Relaxed structures: Au2Ag2SnBi

Films of Au2Ag2SnBi with (100) faces were cut to different thicknesses. Each has the bulk's composition, and bare surfaces. The in-plane lattice was held at the bulk's, and all atoms relaxed.

Au2Ag2SnBi (I4mm), relaxed in PBEsol:
{"group": "I4mm", "cell": {"a": 4.136, "c": 14.473}, "sites": [["Ag", "4b", 0, 0.5, 0.4987], ["Au", "2a", 0, 0, 0.1353], ["Au", "2a", 0, 0, 0.8668], ["Bi", "2a", 0, 0, 0.6699], ["Sn", "2a", 0, 0, 0.3306]]}

The (100) surface of Au2Ag2SnBi (I4mm), 4.1 Å film, relaxed in r2SCAN:
12
Lattice="14.5873 0 0 0 4.1822 0 0 0 15.0721" pbc="T T F"
Ag 14.397 0 4.931
Bi 3.5 2.091 5.97
Sn 11.195 2.091 6.484
Au 1.828 0 6.777
Ag 0.011 2.091 6.757
Au 12.831 0 7.178
Au 5.537 2.091 7.894
Ag 7.304 0 8.315
Au 9.122 2.091 8.295
Sn 3.901 0 8.588
Bi 10.793 0 9.102
Ag 7.104 2.091 10.141

The (100) surface of Au2Ag2SnBi (I4mm), 4.1 Å film, relaxed in PBEsol:
12
Lattice="14.4734 0 0 0 4.1354 0 0 0 15.0721" pbc="T T F"
Ag 14.259 0 4.977
Bi 3.451 2.068 5.955
Sn 11.139 2.068 6.505
Au 1.8 0 6.808
Ag 0.013 2.068 6.784
Au 12.757 0 7.25
Au 5.521 2.068 7.822
Ag 7.249 0 8.288
Au 9.037 2.068 8.264
Sn 3.903 0 8.567
Bi 10.688 0 9.117
Ag 7.023 2.068 10.095

The (100) surface of Au2Ag2SnBi (I4mm), 6.2 Å film, relaxed in r2SCAN:
18
Lattice="14.5873 0 0 0 4.1822 0 0 0 17.1441" pbc="T T F"
Ag 7.252 0 6.509
Bi 2.34 2.091 6.543
Ag 14.569 0 6.559
Au 9.302 2.091 6.625
Au 5.278 2.091 6.675
Sn 12.169 2.091 6.693
Au 2.164 0 8.572
Sn 4.9 0 8.572
Bi 9.782 0 8.572
Au 12.595 0 8.572
Ag 0.027 2.091 8.572
Ag 7.292 2.091 8.572
Au 5.278 2.091 10.469
Au 9.302 2.091 10.52
Sn 12.169 2.091 10.451
Ag 7.252 0 10.636
Ag 14.569 0 10.585
Bi 2.34 2.091 10.601

The (100) surface of Au2Ag2SnBi (I4mm), 6.2 Å film, relaxed in PBEsol:
18
Lattice="14.4734 0 0 0 4.1354 0 0 0 17.1441" pbc="T T F"
Ag 7.196 0 6.561
Ag 14.468 0 6.559
Bi 2.331 2.068 6.551
Au 9.206 2.068 6.634
Au 5.241 2.068 6.682
Sn 12.061 2.068 6.702
Au 2.105 0 8.572
Sn 4.841 0 8.572
Bi 9.731 0 8.572
Au 12.545 0 8.572
Ag 0.036 2.068 8.572
Ag 7.233 2.068 8.572
Sn 12.061 2.068 10.442
Au 5.241 2.068 10.462
Au 9.206 2.068 10.51
Ag 7.196 0 10.583
Ag 14.468 0 10.585
Bi 2.331 2.068 10.593

The (100) surface of Au2Ag2SnBi (I4mm), 8.3 Å film, relaxed in r2SCAN:
24
Lattice="14.5873 0 0 0 4.1822 0 0 0 19.2162" pbc="T T F"
Bi 2.438 2.091 6.214
Ag 14.536 0 6.382
Sn 12.079 2.091 6.508
Ag 7.253 0 6.785
Au 9.306 2.091 6.751
Au 5.242 2.091 6.875
Au 2.109 0 8.22
Au 12.6 0 8.384
Ag 0.012 2.091 8.396
Sn 4.863 0 8.767
Ag 7.328 2.091 8.784
Bi 9.757 0 8.872
Bi 2.464 2.091 10.344
Ag 0.034 0 10.432
Sn 12.157 2.091 10.45
Ag 7.306 0 10.82
Au 5.306 2.091 10.832
Au 9.403 2.091 10.996
Au 12.536 0 12.341
Ag 14.547 2.091 12.431
Au 2.013 0 12.465
Sn 4.785 0 12.708
Ag 7.242 2.091 12.834
Bi 9.732 0 13.002

The (100) surface of Au2Ag2SnBi (I4mm), 8.3 Å film, relaxed in PBEsol:
24
Lattice="14.4734 0 0 0 4.1354 0 0 0 19.2162" pbc="T T F"
Bi 2.389 2.068 6.308
Ag 14.381 0 6.442
Sn 12.032 2.068 6.587
Au 9.249 2.068 6.73
Ag 7.212 0 6.762
Au 5.225 2.068 6.845
Au 2.018 0 8.3
Au 12.541 0 8.502
Ag 0.014 2.068 8.483
Sn 4.781 0 8.695
Ag 7.294 2.068 8.721
Bi 9.705 0 8.804
Bi 2.468 2.068 10.412
Ag 0.057 0 10.495
Sn 12.018 2.068 10.521
Ag 7.251 0 10.733
Au 5.305 2.068 10.714
Au 9.255 2.068 10.916
Au 12.461 0 12.371
Au 2.012 0 12.486
Ag 14.449 2.068 12.455
Sn 4.795 0 12.629
Ag 7.144 2.068 12.774
Bi 9.625 0 12.909
